Relaxed structures: BaIr2Sn2

In BaIr2Sn2, one Sn atom in 12 (4-fold site) was replaced by Al, Ga or Ge. All runs used one cell of 30 atoms, in which the atoms and the lattice relaxed.

BaIr2Sn2 (Cmme), relaxed in r2SCAN:
{"group": "Cmme", "cell": {"a": 6.491, "b": 6.502, "c": 11.025}, "sites": [["Ba", "4g", 0, 0.25, 0.2463], ["Ir", "4a", 0.25, 0, 0], ["Ir", "4g", 0, 0.25, 0.6277], ["Sn", "4b", 0.25, 0, 0.5], ["Sn", "4g", 0, 0.25, 0.8755]]}

BaIr2Sn2 (Cmme), relaxed in PBEsol:
{"group": "Cmme", "cell": {"a": 6.432, "b": 6.437, "c": 10.973}, "sites": [["Ba", "4g", 0, 0.25, 0.2461], ["Ir", "4a", 0.25, 0, 0], ["Ir", "4g", 0, 0.25, 0.6287], ["Sn", "4b", 0.25, 0, 0.5], ["Sn", "4g", 0, 0.25, 0.874]]}

BaIr2Sn2 (Cmme), relaxed in r2SCAN+SOC:
{"group": "Cmme", "cell": {"a": 6.496, "b": 6.499, "c": 11.019}, "sites": [["Ba", "4g", 0, 0.25, 0.2464], ["Ir", "4a", 0.25, 0, 0], ["Ir", "4g", 0, 0.25, 0.6277], ["Sn", "4b", 0.25, 0, 0.5], ["Sn", "4g", 0, 0.25, 0.8751]]}

BaIr2Sn2 (Cmme), relaxed in HSE06:
{"group": "Cmme", "cell": {"a": 6.462, "b": 6.474, "c": 11.001}, "sites": [["Ba", "4g", 0, 0.25, 0.2468], ["Ir", "4a", 0.25, 0, 0], ["Ir", "4g", 0, 0.25, 0.6281], ["Sn", "4b", 0.25, 0, 0.5], ["Sn", "4g", 0, 0.25, 0.8755]]}

Al substituting for Sn (4-fold site) in BaIr2Sn2 (Cmme), 1 in 12, relaxed in r2SCAN:
{"group": "C222", "cell": {"a": 6.443, "b": 19.35, "c": 11.074}, "sites": [["Al", "2d", 0, 0, 0.5], ["Ba", "4k", 0.25, 0.25, 0.2497], ["Ba", "8l", 0.2491, 0.4172, 0.7535], ["Ir", "2a", 0, 0, 0], ["Ir", "2b", 0, 0.5, 0], ["Ir", "4g", 0, 0.1677, 0], ["Ir", "4g", 0, 0.3326, 0], ["Ir", "4k", 0.25, 0.25, 0.6243], ["Ir", "8l", 0.2406, 0.0788, 0.3731], ["Sn", "2c", 0, 0.5, 0.5], ["Sn", "4h", 0, 0.1637, 0.5], ["Sn", "4h", 0, 0.3353, 0.5], ["Sn", "4k", 0.25, 0.25, 0.8727], ["Sn", "8l", 0.2489, 0.0837, 0.1241]]}

Al substituting for Sn (4-fold site) in BaIr2Sn2 (Cmme), 1 in 12, relaxed in PBEsol:
{"group": "C222", "cell": {"a": 6.381, "b": 19.175, "c": 11.012}, "sites": [["Al", "2d", 0, 0, 0.5], ["Ba", "4k", 0.25, 0.25, 0.2496], ["Ba", "8l", 0.2491, 0.4173, 0.7538], ["Ir", "2a", 0, 0, 0], ["Ir", "2b", 0, 0.5, 0], ["Ir", "4g", 0, 0.1679, 0], ["Ir", "4g", 0, 0.3324, 0], ["Ir", "4k", 0.25, 0.25, 0.6253], ["Ir", "8l", 0.2405, 0.0788, 0.3719], ["Sn", "2c", 0, 0.5, 0.5], ["Sn", "4h", 0, 0.1638, 0.5], ["Sn", "4h", 0, 0.3355, 0.5], ["Sn", "4k", 0.25, 0.25, 0.8708], ["Sn", "8l", 0.249, 0.0838, 0.1255]]}

Al substituting for Sn (4-fold site) in BaIr2Sn2 (Cmme), 1 in 12, relaxed in HSE06:
{"group": "C222", "cell": {"a": 6.415, "b": 19.285, "c": 11.037}, "sites": [["Al", "2d", 0, 0, 0.5], ["Ba", "4k", 0.25, 0.25, 0.2509], ["Ba", "8l", 0.2484, 0.4171, 0.7535], ["Ir", "2a", 0, 0, 0], ["Ir", "2b", 0, 0.5, 0], ["Ir", "4g", 0, 0.168, 0], ["Ir", "4g", 0, 0.3323, 0], ["Ir", "4k", 0.25, 0.25, 0.6237], ["Ir", "8l", 0.2402, 0.0784, 0.3722], ["Sn", "2c", 0, 0.5, 0.5], ["Sn", "4h", 0, 0.1635, 0.5], ["Sn", "4h", 0, 0.3357, 0.5], ["Sn", "4k", 0.25, 0.25, 0.872], ["Sn", "8l", 0.2487, 0.0839, 0.1236]]}

Ga substituting for Sn (4-fold site) in BaIr2Sn2 (Cmme), 1 in 12, relaxed in r2SCAN:
{"group": "C222", "cell": {"a": 6.46, "b": 19.389, "c": 11.027}, "sites": [["Ba", "4k", 0.25, 0.25, 0.2486], ["Ba", "8l", 0.2499, 0.4173, 0.7524], ["Ga", "2d", 0, 0, 0.5], ["Ir", "2a", 0, 0, 0], ["Ir", "2b", 0, 0.5, 0], ["Ir", "4g", 0, 0.1671, 0], ["Ir", "4g", 0, 0.3331, 0], ["Ir", "4k", 0.25, 0.25, 0.6251], ["Ir", "8l", 0.2423, 0.0798, 0.3737], ["Sn", "2c", 0, 0.5, 0.5], ["Sn", "4h", 0, 0.1648, 0.5], ["Sn", "4h", 0, 0.335, 0.5], ["Sn", "4k", 0.25, 0.25, 0.8736], ["Sn", "8l", 0.2493, 0.0835, 0.1247]]}

Ga substituting for Sn (4-fold site) in BaIr2Sn2 (Cmme), 1 in 12, relaxed in PBEsol:
{"group": "C222", "cell": {"a": 6.396, "b": 19.209, "c": 10.972}, "sites": [["Ba", "4k", 0.25, 0.25, 0.2485], ["Ba", "8l", 0.2498, 0.4174, 0.7529], ["Ga", "2d", 0, 0, 0.5], ["Ir", "2a", 0, 0, 0], ["Ir", "2b", 0, 0.5, 0], ["Ir", "4g", 0, 0.1673, 0], ["Ir", "4g", 0, 0.3329, 0], ["Ir", "4k", 0.25, 0.25, 0.626], ["Ir", "8l", 0.2417, 0.0797, 0.3726], ["Sn", "2c", 0, 0.5, 0.5], ["Sn", "4h", 0, 0.1648, 0.5], ["Sn", "4h", 0, 0.3352, 0.5], ["Sn", "4k", 0.25, 0.25, 0.8719], ["Sn", "8l", 0.2494, 0.0835, 0.1262]]}

Ga substituting for Sn (4-fold site) in BaIr2Sn2 (Cmme), 1 in 12, relaxed in HSE06:
{"group": "C222", "cell": {"a": 6.428, "b": 19.325, "c": 11.0}, "sites": [["Ba", "4k", 0.25, 0.25, 0.2499], ["Ba", "8l", 0.2491, 0.4172, 0.7527], ["Ga", "2d", 0, 0, 0.5], ["Ir", "2a", 0, 0, 0], ["Ir", "2b", 0, 0.5, 0], ["Ir", "4g", 0, 0.1676, 0], ["Ir", "4g", 0, 0.3327, 0], ["Ir", "4k", 0.25, 0.25, 0.6245], ["Ir", "8l", 0.2424, 0.0796, 0.3724], ["Sn", "2c", 0, 0.5, 0.5], ["Sn", "4h", 0, 0.1644, 0.5], ["Sn", "4h", 0, 0.3354, 0.5], ["Sn", "4k", 0.25, 0.25, 0.8728], ["Sn", "8l", 0.2491, 0.0837, 0.1241]]}

Ge substituting for Sn (4-fold site) in BaIr2Sn2 (Cmme), 1 in 12, relaxed in r2SCAN:
{"group": "C222", "cell": {"a": 6.48, "b": 19.42, "c": 10.974}, "sites": [["Ba", "4k", 0.25, 0.25, 0.2478], ["Ba", "8l", 0.2497, 0.0829, 0.7518], ["Ge", "2d", 0, 0, 0.5], ["Ir", "2a", 0, 0, 0], ["Ir", "2b", 0, 0.5, 0], ["Ir", "4g", 0, 0.1664, 0], ["Ir", "4g", 0, 0.3337, 0], ["Ir", "4k", 0.25, 0.25, 0.626], ["Ir", "8l", 0.2367, 0.0786, 0.3768], ["Sn", "2c", 0, 0.5, 0.5], ["Sn", "4h", 0, 0.1667, 0.5], ["Sn", "4h", 0, 0.3355, 0.5], ["Sn", "4k", 0.25, 0.25, 0.8747], ["Sn", "8l", 0.2497, 0.0832, 0.1259]]}

Ge substituting for Sn (4-fold site) in BaIr2Sn2 (Cmme), 1 in 12, relaxed in PBEsol:
{"group": "C222", "cell": {"a": 6.417, "b": 19.241, "c": 10.916}, "sites": [["Ba", "4k", 0.25, 0.25, 0.2474], ["Ba", "8l", 0.2498, 0.083, 0.7521], ["Ge", "2d", 0, 0, 0.5], ["Ir", "2a", 0, 0, 0], ["Ir", "2b", 0, 0.5, 0], ["Ir", "4g", 0, 0.1662, 0], ["Ir", "4g", 0, 0.3338, 0], ["Ir", "4k", 0.25, 0.25, 0.6272], ["Ir", "8l", 0.2362, 0.0785, 0.3757], ["Sn", "2c", 0, 0.5, 0.5], ["Sn", "4h", 0, 0.1668, 0.5], ["Sn", "4h", 0, 0.3356, 0.5], ["Sn", "4k", 0.25, 0.25, 0.8735], ["Sn", "8l", 0.2498, 0.0831, 0.1276]]}

Ge substituting for Sn (4-fold site) in BaIr2Sn2 (Cmme), 1 in 12, relaxed in r2SCAN+SOC:
{"group": "C222", "cell": {"a": 6.477, "b": 19.435, "c": 10.964}, "sites": [["Ba", "4k", 0.25, 0.25, 0.2476], ["Ba", "8l", 0.2497, 0.083, 0.7516], ["Ge", "2d", 0, 0, 0.5], ["Ir", "2a", 0, 0, 0], ["Ir", "2b", 0, 0.5, 0], ["Ir", "4g", 0, 0.1662, 0], ["Ir", "4g", 0, 0.3338, 0], ["Ir", "4k", 0.25, 0.25, 0.6263], ["Ir", "8l", 0.2369, 0.0788, 0.3768], ["Sn", "2c", 0, 0.5, 0.5], ["Sn", "4h", 0, 0.1668, 0.5], ["Sn", "4h", 0, 0.3354, 0.5], ["Sn", "4k", 0.25, 0.25, 0.8746], ["Sn", "8l", 0.2497, 0.0831, 0.1264]]}

Ge substituting for Sn (4-fold site) in BaIr2Sn2 (Cmme), 1 in 12, relaxed in HSE06:
{"group": "C222", "cell": {"a": 6.451, "b": 19.331, "c": 10.95}, "sites": [["Ba", "4k", 0.25, 0.25, 0.2491], ["Ba", "8l", 0.2497, 0.417, 0.7519], ["Ge", "2d", 0, 0, 0.5], ["Ir", "2a", 0, 0, 0], ["Ir", "2b", 0, 0.5, 0], ["Ir", "4g", 0, 0.1668, 0], ["Ir", "4g", 0, 0.3333, 0], ["Ir", "4k", 0.25, 0.25, 0.6256], ["Ir", "8l", 0.2365, 0.0783, 0.3758], ["Sn", "2c", 0, 0.5, 0.5], ["Sn", "4h", 0, 0.1663, 0.5], ["Sn", "4h", 0, 0.3359, 0.5], ["Sn", "4k", 0.25, 0.25, 0.874], ["Sn", "8l", 0.2496, 0.0834, 0.1254]]}
